Relaxed structures: Ba2Pt3Zn6

One point defect at a time was put into Ba2Pt3Zn6: Zn vacancy (8-fold site); Zn interstitial; H interstitial. The perfect cell has 33 atoms. Its lattice was held, and the atoms relaxed.

Ba2Pt3Zn6 (P31m), relaxed in r2SCAN:
{"group": "P31m", "cell": {"a": 7.883, "c": 4.284}, "sites": [["Ba", "2b", "1/3", "2/3", 0.0002], ["Pt", "3c", 0, 0.6341, 0.4998], ["Zn", "3c", 0, 0.2883, 0.5003], ["Zn", "3c", 0, 0.8145, 0.9999]]}

Ba2Pt3Zn6 (P31m), relaxed in PBEsol:
{"group": "P31m", "cell": {"a": 7.805, "c": 4.216}, "sites": [["Ba", "2b", "1/3", "2/3", 0.9997], ["Pt", "3c", 0, 0.3724, 0.5004], ["Zn", "3c", 0, 0.1864, 0.0001], ["Zn", "3c", 0, 0.715, 0.4997]]}

Ba2Pt3Zn6 (P31m), relaxed in r2SCAN+D3(BJ):
{"group": "P31m", "cell": {"a": 7.84, "c": 4.22}, "sites": [["Ba", "2b", "1/3", "2/3", 0.9999], ["Pt", "3c", 0, 0.3707, 0.5002], ["Zn", "3c", 0, 0.1851, 0.0001], ["Zn", "3c", 0, 0.7152, 0.4998]]}

A neutral Zn vacancy (8-fold site) in Ba2Pt3Zn6 (P31m), 33-atom cell, relaxed in r2SCAN:
32
Lattice="7.8826 0 4.284 -3.9413 6.8265 4.284 -3.9413 -6.8265 4.284" pbc="T T T"
Zn -1.188 -1.983 2.19
Zn 2.312 0.037 2.19
Zn -1.13 1.957 2.154
Zn 0.715 -1.238 4.231
Zn -1.484 -0.006 4.243
Zn 0.747 1.283 4.243
Zn -3.248 -5.493 4.307
Zn 6.381 0.067 4.307
Ba -3.928 2.272 4.305
Ba -0.004 4.538 4.305
Zn -3.246 5.622 4.361
Pt 1.472 -2.55 6.259
Zn -1.111 -1.965 6.304
Zn 2.257 -0.02 6.304
Zn 2.822 -4.887 6.438
Pt -2.488 -4.278 6.412
Pt -2.824 -0.038 6.441
Pt 4.949 0.016 6.412
Zn -1.122 1.943 6.405
Pt 1.445 2.426 6.441
Pt -2.496 4.323 6.429
Zn -5.644 -0.012 6.495
Zn 2.833 4.882 6.495
Ba 0.036 -4.341 8.563
Ba 3.741 -2.202 8.563
Zn -1.388 -0.121 8.582
Zn 0.798 1.142 8.582
Ba -3.923 2.248 8.552
Ba 0.014 4.521 8.552
Pt -2.853 -0.004 10.705
Pt 1.43 2.469 10.705
Pt 1.447 -2.507 10.87

A neutral Zn vacancy (8-fold site) in Ba2Pt3Zn6 (P31m), 33-atom cell, relaxed in PBEsol:
32
Lattice="7.8048 0 4.2156 -3.9024 6.7591 4.2156 -3.9024 -6.7591 4.2156" pbc="T T T"
Zn -1.163 -1.942 2.147
Zn 2.264 0.036 2.147
Zn -1.112 1.926 2.119
Zn -3.208 -5.438 4.237
Zn 0.71 -1.23 4.162
Zn -1.479 -0.001 4.181
Zn 6.313 0.059 4.237
Zn 0.741 1.281 4.181
Ba -3.885 2.252 4.238
Ba -0.008 4.49 4.238
Zn -3.208 5.557 4.292
Pt 1.475 -2.554 6.175
Zn -1.086 -1.918 6.209
Zn 2.204 -0.019 6.209
Zn 2.807 -4.862 6.322
Pt -2.444 -4.192 6.311
Pt -2.862 -0.041 6.342
Pt 4.853 0.02 6.311
Zn -1.095 1.897 6.313
Pt 1.467 2.458 6.342
Pt -2.444 4.232 6.329
Zn -5.591 -0.011 6.397
Zn 2.806 4.837 6.397
Ba 0.039 -4.305 8.423
Ba 3.709 -2.187 8.423
Zn -1.373 -0.127 8.439
Zn 0.796 1.126 8.439
Ba -3.883 2.23 8.419
Ba 0.01 4.478 8.419
Pt -2.873 -0.005 10.529
Pt 1.441 2.486 10.529
Pt 1.449 -2.51 10.678

A neutral Zn interstitial in Ba2Pt3Zn6 (P31m), 33-atom cell, relaxed in r2SCAN:
{"group": "R3m", "cell": {"a": 13.653, "c": 12.852}, "sites": [["Ba", "18c", 0.0008, 0.3325, 0.6658], ["Pt", "9b", 0.0842, 0.5421, 0.5028], ["Pt", "9b", 0.0931, 0.5466, 0.8295], ["Pt", "9b", 0.1021, 0.5511, 0.1681], ["Zn", "3a", 0, 0, 0.5039], ["Zn", "9b", 0.0613, 0.1226, 0.9961], ["Zn", "9b", 0.062, 0.124, 0.679], ["Zn", "9b", 0.0622, 0.1245, 0.3261], ["Zn", "9b", 0.1915, 0.0957, 0.1659], ["Zn", "9b", 0.2, 0.1, 0.8333], ["Zn", "9b", 0.2134, 0.1067, 0.4961]]}

A neutral Zn interstitial in Ba2Pt3Zn6 (P31m), 33-atom cell, relaxed in PBEsol:
{"group": "R3m", "cell": {"a": 13.518, "c": 12.647}, "sites": [["Ba", "18c", 0.0004, 0.3325, 0.6599], ["Pt", "9b", 0.0796, 0.5398, 0.4964], ["Pt", "9b", 0.0906, 0.5453, 0.823], ["Pt", "9b", 0.0975, 0.5487, 0.1624], ["Zn", "3a", 0, 0, 0.4984], ["Zn", "9b", 0.0615, 0.1231, 0.9888], ["Zn", "9b", 0.0624, 0.1247, 0.6732], ["Zn", "9b", 0.0625, 0.1251, 0.3207], ["Zn", "9b", 0.1885, 0.0942, 0.1586], ["Zn", "9b", 0.1993, 0.0996, 0.828], ["Zn", "9b", 0.2116, 0.1058, 0.4908]]}

A neutral H interstitial in Ba2Pt3Zn6 (P31m), 33-atom cell, relaxed in r2SCAN:
34
Lattice="7.8826 0 4.284 -3.9413 6.8265 4.284 -3.9413 -6.8265 4.284" pbc="T T T"
Zn -1.205 -2.016 2.202
Zn 2.233 -0.031 2.202
Zn -1.186 1.92 2.217
Zn 0.62 -1.209 4.197
Ba -0.072 4.531 4.345
Zn -3.215 -5.616 4.379
Ba 0.013 -4.535 4.432
Ba 3.805 -2.346 4.432
Zn 6.355 -0.09 4.379
Zn -1.568 -0.001 4.362
Zn 0.669 1.291 4.362
Zn -3.265 5.522 4.353
Pt -2.557 -4.35 6.485
H 2.017 -3.628 6.509
Pt 1.165 -2.151 6.499
Zn -1.364 -1.97 6.451
Zn -5.647 -0.054 6.514
Pt -3.015 0.004 6.477
Pt 4.93 -0.027 6.485
Zn 2.272 0.129 6.451
Zn -1.188 1.923 6.466
Pt 1.388 2.547 6.477
Pt -2.543 4.271 6.476
Zn 2.754 4.797 6.514
Ba 0.026 -4.561 8.546
Ba 3.821 -2.369 8.546
Zn -1.561 -0.002 8.57
Zn 0.667 1.284 8.57
Ba 3.878 2.261 8.629
Zn 0.63 -1.225 8.8
Pt 1.399 -2.557 10.8
Pt -2.971 -0.125 10.785
Zn -0.879 1.388 10.787
Pt 1.478 2.444 10.785

A neutral H interstitial in Ba2Pt3Zn6 (P31m), 33-atom cell, relaxed in PBEsol:
34
Lattice="7.8048 0 4.2156 -3.9024 6.7591 4.2156 -3.9024 -6.7591 4.2156" pbc="T T T"
Zn -1.185 -1.971 2.171
Zn 2.185 -0.025 2.171
Zn -1.162 1.879 2.181
Zn 0.618 -1.203 4.145
Zn -3.183 -5.551 4.321
Zn 6.284 -0.085 4.321
Zn -1.559 0.007 4.284
Zn 0.659 1.287 4.284
Ba -0.075 4.493 4.271
Zn -3.231 5.464 4.28
Ba 0.012 -4.496 4.357
Ba 3.773 -2.325 4.357
Pt -2.503 -4.254 6.384
H 2.048 -3.68 6.405
Pt 1.197 -2.205 6.396
Zn -1.319 -1.908 6.35
Zn -5.634 -0.051 6.409
Pt -3.034 0.013 6.368
Pt 4.821 -0.025 6.384
Zn 2.197 0.122 6.35
Zn -1.17 1.893 6.357
Pt 1.391 2.568 6.368
Pt -2.5 4.198 6.374
Zn 2.746 4.788 6.409
Ba 0.016 -4.521 8.42
Ba 3.793 -2.34 8.42
Zn -1.554 -0.006 8.43
Zn 0.667 1.277 8.43
Ba 3.836 2.245 8.487
Zn 0.627 -1.219 8.646
Pt 1.409 -2.574 10.622
Pt -2.983 -0.12 10.615
Zn -0.862 1.36 10.615
Pt 1.48 2.457 10.615

A neutral H interstitial in Ba2Pt3Zn6 (P31m), 33-atom cell, relaxed in r2SCAN+D3(BJ):
34
Lattice="7.84 0 4.22 -3.92 6.7897 4.22 -3.92 -6.7897 4.22" pbc="T T T"
Zn -1.189 -1.98 2.171
Zn 2.194 -0.027 2.171
Zn -1.169 1.891 2.181
Zn 0.615 -1.199 4.147
Zn -3.202 -5.588 4.323
Zn 6.325 -0.088 4.323
Zn -1.557 0.006 4.285
Zn 0.658 1.285 4.285
Ba -0.074 4.512 4.276
Zn -3.249 5.495 4.288
Ba 0.014 -4.517 4.362
Ba 3.789 -2.337 4.362
Pt -2.522 -4.283 6.387
H 2.049 -3.682 6.419
Pt 1.194 -2.202 6.399
Zn -1.321 -1.92 6.356
Zn -5.648 -0.047 6.414
Pt -3.03 0.005 6.376
Pt 4.855 -0.024 6.387
Zn 2.208 0.117 6.356
Zn -1.172 1.896 6.364
Pt 1.395 2.56 6.376
Pt -2.515 4.223 6.384
Zn 2.749 4.801 6.414
Ba 0.017 -4.54 8.425
Ba 3.808 -2.352 8.425
Zn -1.55 -0.004 8.445
Zn 0.664 1.274 8.445
Ba 3.854 2.253 8.496
Zn 0.626 -1.217 8.654
Pt 1.407 -2.569 10.632
Pt -2.988 -0.117 10.629
Zn -0.876 1.384 10.631
Pt 1.48 2.463 10.629
